Relaxed structures: As2Sb2SeTe5

One point defect at a time was put into As2Sb2SeTe5: Te vacancy (site 3 of 5); As vacancy (next to 6 Te); As interstitial. The perfect cell has 30 atoms. Its lattice was held, and the atoms relaxed.

As2Sb2SeTe5 (Cm), relaxed in PBE (VASP):
{"group": "Cm", "cell": {"a": 7.205, "b": 4.16, "c": 20.722, "beta": 96.66}, "sites": [["As", "2a", 0.1937, 0.5, 0.0856], ["As", "2a", 0.1983, 0, 0.5961], ["Sb", "2a", 0.3022, 0.5, 0.4063], ["Sb", "2a", 0.3064, 0, 0.9178], ["Se", "2a", 0.0024, 0, 0.0058], ["Te", "2a", 0.0028, 0.5, 0.5069], ["Te", "2a", 0.1066, 0, 0.3191], ["Te", "2a", 0.1108, 0.5, 0.8306], ["Te", "2a", 0.3864, 0, 0.1607], ["Te", "2a", 0.3906, 0.5, 0.6712]]}

As2Sb2SeTe5 (Cm), relaxed in LDA (CP2K):
{"group": "Cm", "cell": {"a": 7.107, "b": 4.104, "c": 19.509, "beta": 96.98}, "sites": [["As", "2a", 0.3006, 0.5, 0.3996], ["As", "2a", 0.3065, 0, 0.9125], ["Sb", "2a", 0.194, 0.5, 0.0848], ["Sb", "2a", 0.199, 0, 0.5973], ["Se", "2a", 0.4972, 0.5, 0.9937], ["Te", "2a", 0.1064, 0, 0.3202], ["Te", "2a", 0.112, 0.5, 0.8332], ["Te", "2a", 0.3913, 0, 0.1768], ["Te", "2a", 0.3964, 0.5, 0.6896], ["Te", "2a", 0.4967, 0, 0.4923]]}

A neutral Te vacancy (site 3 of 5) in As2Sb2SeTe5 (Cm), 30-atom cell, relaxed in PBE (VASP):
29
Lattice="0 -7.2051 0 6.2398 3.6026 0 -2.0799 1.2009 20.5824" pbc="T T T"
Se 2.116 -3.623 0.146
Se 0.016 -0.024 0.162
Se 4.189 -0.002 0.162
As -0.019 -2.391 1.776
As 4.169 -2.418 1.79
As 2.099 1.201 1.79
Te 0.019 -4.817 3.333
Te 2.102 -1.21 3.333
Te 4.175 2.393 3.35
Te 2.078 -3.602 6.449
Te 4.217 -0.058 6.533
Te 0.079 -0.02 6.533
Sb 4.153 -2.69 8.198
Sb 2.326 1.351 8.198
Sb -0.517 -2.103 8.447
Te -0.004 -4.791 10.449
Te 2.068 -1.203 10.449
As 1.87 -3.481 12.218
As 4.122 -0.195 12.247
As 0.151 0.13 12.247
Te 0.021 -2.414 13.815
Te 4.163 -2.353 13.807
Te 2.039 1.174 13.807
Te 0.02 -4.818 17.135
Te 2.103 -1.211 17.135
Te 4.19 2.384 17.135
Sb 2.085 -3.605 18.939
Sb 0.027 -0.009 18.918
Sb 4.181 -0.019 18.918

A neutral Te vacancy (site 3 of 5) in As2Sb2SeTe5 (Cm), 30-atom cell, relaxed in LDA (CP2K):
29
Lattice="0 -7.1075 0 6.1553 3.5537 0 -2.0518 1.1846 19.3646" pbc="T T T"
Se 2.057 -3.557 0.146
Se 0.006 -0.027 0.155
Se 4.13 0.008 0.155
As -0.022 -2.356 1.7
As 4.101 -2.381 1.734
As 2.061 1.193 1.734
Te 0.007 -4.749 3.257
Te 2.065 -1.186 3.257
Te 4.094 2.375 3.308
Te 1.991 -3.519 5.969
Te 4.121 -0.083 6.019
Te 0.08 0.027 6.019
Sb 4.098 -2.661 7.736
Sb 2.301 1.335 7.736
Sb -0.362 -2.16 7.851
Te -0.001 -4.741 9.813
Te 2.054 -1.183 9.813
As 1.897 -3.464 11.575
As 4.097 -0.167 11.562
As 0.141 0.089 11.562
Te 0.001 -2.37 13.137
Te 4.109 -2.35 13.122
Te 2.038 1.17 13.122
Te 0.016 -4.742 15.962
Te 2.063 -1.197 15.962
Te 4.117 2.362 15.966
Sb 0.026 0.001 17.73
Sb 4.116 -0.023 17.73
Sb 2.046 -3.55 17.767

A neutral As vacancy (next to 6 Te) in As2Sb2SeTe5 (Cm), 30-atom cell, relaxed in PBE (VASP):
29
Lattice="0 -7.2051 0 6.2398 3.6026 0 -2.0799 1.2009 20.5824" pbc="T T T"
Se 2.078 -3.593 0.097
Se -0.009 -0.003 0.097
Se 4.136 0.014 0.121
As 2.084 1.199 1.743
As -0.015 -2.403 1.752
As 4.154 -2.388 1.752
Te -0.014 -4.795 3.306
Te 2.072 -1.197 3.296
Te 4.153 2.407 3.296
Te 2.09 -3.605 6.479
Te 0.007 -0.008 6.479
Te 4.176 -0.009 6.497
Sb 0.025 -2.398 8.318
Sb 4.169 -2.425 8.318
Sb 2.077 1.203 8.312
Te -0.002 -4.802 10.162
Te 2.108 -1.191 10.167
Te 4.165 2.373 10.167
As 2.089 -3.634 12.642
As 0.032 0.008 12.642
Te 4.17 -2.552 13.972
Te 0.135 -2.335 13.972
Te 1.966 1.267 14.026
Te -0.038 -4.781 17.082
Te 2.082 -1.184 17.085
Te 4.146 2.392 17.085
Sb 2.069 -3.588 18.873
Sb -0.018 0.002 18.873
Sb 4.153 0.004 18.886

A neutral As vacancy (next to 6 Te) in As2Sb2SeTe5 (Cm), 30-atom cell, relaxed in LDA (CP2K):
29
Lattice="0 -7.1075 0 6.1553 3.5537 0 -2.0518 1.1846 19.3646" pbc="T T T"
Se 2.041 -3.546 0.061
Se 6.143 -3.549 0.061
Se 4.072 0.018 0.083
As 2.044 1.189 1.646
As -0.027 -2.367 1.672
As 4.089 -2.347 1.672
Te -0.019 -4.728 3.228
Te 2.035 -1.181 3.218
Te 4.092 2.382 3.218
Te 2.076 -3.561 6.056
Te 0.018 -0.017 6.056
Te 4.134 -0.018 6.096
Sb 0.056 -2.362 7.899
Sb 4.125 -2.422 7.899
Sb 2.049 1.186 7.883
Te -0.002 -4.737 9.756
Te 2.111 -1.164 9.768
Te 4.116 2.307 9.768
As 2.06 -3.587 11.848
As 0.033 0.009 11.848
Te 0 -2.375 13.154
Te 4.109 -2.366 13.154
Te 2.054 1.183 13.231
Te -0.031 -4.72 15.851
Te 2.032 -1.177 15.86
Te 4.087 2.382 15.86
Sb 2.038 -3.535 17.65
Sb -0.023 0.003 17.65
Sb 4.09 0.008 17.641

A neutral As interstitial in As2Sb2SeTe5 (Cm), 30-atom cell, relaxed in PBE (VASP):
31
Lattice="0 -7.2051 0 6.2398 3.6026 0 -2.0799 1.2009 20.5824" pbc="T T T"
As 0.013 -2.257 1.443
As 4.271 -2.438 1.481
As 1.935 1.14 1.573
Te -0.12 -4.678 2.956
Te 2.108 -1.358 2.959
As 5.227 3.033 3.178
Te 3.155 1.745 4.004
Te 2.069 -3.568 6.827
Te 0.005 -0.017 6.839
Te 4.206 -0.023 6.848
Sb 4.183 -2.401 8.638
Sb 2.102 1.202 8.598
Sb 0.034 -2.402 8.667
Te 0.009 -4.818 10.669
Te 2.098 -1.186 10.659
Te 4.168 2.402 10.674
As 2.107 -3.596 12.508
As 0.033 -0.001 12.493
As 4.198 0.022 12.504
Te 4.172 -2.411 14.043
Te 0.013 -2.398 14.061
Te 2.089 1.214 14.055
Te -0.057 -4.815 16.842
Te 2.076 -1.188 16.79
Te 4.154 2.394 16.799
Sb 0.025 -0.024 18.606
Sb 4.131 0.049 18.604
Sb 2.008 -3.634 18.652
Se 0.005 -2.491 20.357
Se 4.162 -2.412 20.403
Se 1.98 1.293 20.354

A neutral As interstitial in As2Sb2SeTe5 (Cm), 30-atom cell, relaxed in LDA (CP2K):
31
Lattice="0 -7.1075 0 6.1553 3.5537 0 -2.0518 1.1846 19.3646" pbc="T T T"
As 1.886 1.183 1.415
As 0.013 -2.268 1.454
As 4.156 -2.348 1.489
Te -0.162 -4.568 2.963
Te 2.084 -1.389 2.98
As 5.185 3.033 3.087
Te 3.12 1.722 3.782
Te 2.034 -3.502 6.222
Te 0.021 -0.039 6.214
Te 4.189 -0.062 6.265
Sb 4.15 -2.393 8.026
Sb 2.087 1.177 7.956
Sb 0.048 -2.369 8.066
Te 0.018 -4.762 9.994
Te 2.093 -1.175 9.983
Te 4.111 2.35 10.005
As 0.034 -0.006 11.748
As 2.081 -3.555 11.759
As 4.141 0.01 11.757
Te 0.015 -2.375 13.305
Te 4.121 -2.394 13.275
Te 2.056 1.187 13.294
Te 2.045 -1.174 15.747
Te -0.059 -4.74 15.805
Te 4.099 2.366 15.76
Sb 0.001 0.002 17.531
Sb 4.06 0.024 17.53
Sb 2.011 -3.563 17.581
Se 4.087 -2.384 19.199
Se 0.007 -2.481 19.291
Se 1.923 1.324 19.297
